Relaxed structures: Ag6CTe

In Ag6CTe, every Ag atom was replaced by Li, Na, Cu or Au. Each began in the structure of Ag6CTe, and the atoms and the lattice relaxed within its symmetry.

Na6CTe (P-6m2), held on the lattice of Ag6CTe, relaxed in PBE (GPAW):
{"group": "P-6m2", "cell": {"a": 4.657, "c": 8.405}, "sites": [["C", "1a", 0, 0, 0], ["Na", "1e", "2/3", "1/3", 0], ["Na", "1f", "2/3", "1/3", 0.5], ["Na", "2g", 0, 0, 0.2843], ["Na", "2h", "1/3", "2/3", 0.1443], ["Te", "1d", "1/3", "2/3", 0.5]]}
